Magnetic moments of Li2Rh2NiSi2 (Pbam)

The starting structure is that of Li2Rh3B2 (Pbam), with the Rh on one of its sites replaced by Ni, and B replaced by Si.

Method
VASP relaxed the atoms and the lattice in PBE, with PBE PAW potentials (Li_sv, Si, Ni_pv, Rh_pv), a 520 eV cutoff, Gaussian smearing of 0.1 eV and 4×3×9 k-points along the computed cell's own vectors. The spins are collinear and spin–orbit coupling is left out, so no moment has an orbital part. An atom's moment is the part within a sphere round it, so the atoms' moments needn't add up to the cell's.

Computing times, on virtual CPUs of a shared server
Method | k-points | Work | Runs | Total CPU time
PBE (VASP) | 4×3×9 | 1 cell of 14 atoms, relaxed | 7 | 6.4 h
A total includes any relaxation, mostly from another method's geometry, and further runs for band edges, spin states, other properties or references, whose cells and meshes can differ.

A machine-learned potential finds that the relaxed structure, once disturbed, distorts and gains about 12 meV per atom or more. The PBE formation energy is against the pure elements, each relaxed by the same method, and has no fitted corrections. In a test on known compounds, such values lay typically 0.05 eV per atom from measured enthalpies, and over 0.18 in one case of ten. It doesn't show whether the crystal is stable against other compounds.

Structure
The crystal is orthorhombic, Pbam (No. 55), with a = 6.876 Å, b = 9.755 Å, c = 2.821 Å. These and the sites are of the conventional cell, and the computed one has 14 atoms.

Element | Site | Position | Spin moment in PBE (μB)
Li | 4h | 0.3203, 0.0596, 1/2 | 0.00
Si | 4h | 0.4467, 0.3161, 1/2 | 0.00
Ni | 2a | 0, 0, 0 | 0.00
Rh | 4g | 0.1633, 0.3107, 0 | 0.00

Results
Property | Method and value
Net spin moment of the 14-atom cell | PBE gives 0.00 μB
Formation energy | PBE gives −0.614 eV/atom
Volume | PBE gives 13.52 Å³ per atom

In PBE the state given has no atom with a moment of 0.1 μB or more, and no gap or one of under 0.1 eV. Its spins started with sizes of 1.5 μB on Ni. The crystal was first relaxed from a start with parallel spins, and two other patterns of signs were then tried at that geometry. Both ended with much the same moments as the first. An order that wasn't tried may lie lower. The relaxation kept the symmetry of the atoms and their starting spins. Any distortions of under 0.02 Å were then averaged out.